Trigonal NiAu6 from first principles

NiAu6 was modelled from PdAg6 (R-3m) by replacing Pd by Ni, then replacing Ag by Au.

How was it computed?
We optimised the atoms and lattice with plane-wave r2SCAN in VASP, keeping the symmetry. For comparison we relaxed it with PBEsol (VASP) and the machine-learned potential PET-OMat-S.

Computing times, on virtual CPUs of a shared Intel Xeon server
Method | k-points | One run
r2SCAN (VASP) | 10×10×10 | not given
r2SCAN (GPAW) | 10×10×10 | 9 min on 8 CPUs
PBEsol (VASP) | 10×10×10 | not given
SCAN+rVV10 (VASP) | 10×10×10 | not given
rSCAN (VASP) | 10×10×10 | not given
PET-OMat-S | n/a | under 1 s on 1 CPU
One run is the wall time to compute the 7-atom cell from scratch, at fixed geometry with those k-points, plus any analysis of its bands, orbitals and charges, which differs between methods.

A machine-learned potential finds that this structure, once disturbed, distorts and gains at least 26 meV per atom. The properties listed below are for a state with no moment on Ni. The density of states is a broadened average over interpolated bands, and can be 20% or more from the value at the Fermi level itself.

What does the calculation predict?
Formation energy (eV/atom): r2SCAN gives 0.085, PBEsol gives 0.072, PET-OMat-S gives 0.053
Volume per atom (Å³): r2SCAN gives 16.70, PBEsol gives 16.17, PET-OMat-S gives 17.05
Density of states at E_F (states/eV per atom): r2SCAN gives 0.40, PBEsol gives 0.41

It has no band gap in r2SCAN, and the states at the Fermi level are mainly Ni d and Au d.

What is known of its stability?
At 0 K, PET-OMat-S finds almost no stiffness against one strain. In r2SCAN it is unstable against its elements.

Where are the atoms?
The crystal is trigonal, R-3m (No. 166, hexagonal axes), with a = 4.549 Å, c = 19.565 Å. Its sites are Ni 3a (0, 0, 0); Au 6c (0, 0, 0.1384), 6c (0, 0, 0.2879), 6c (0, 0, 0.4272).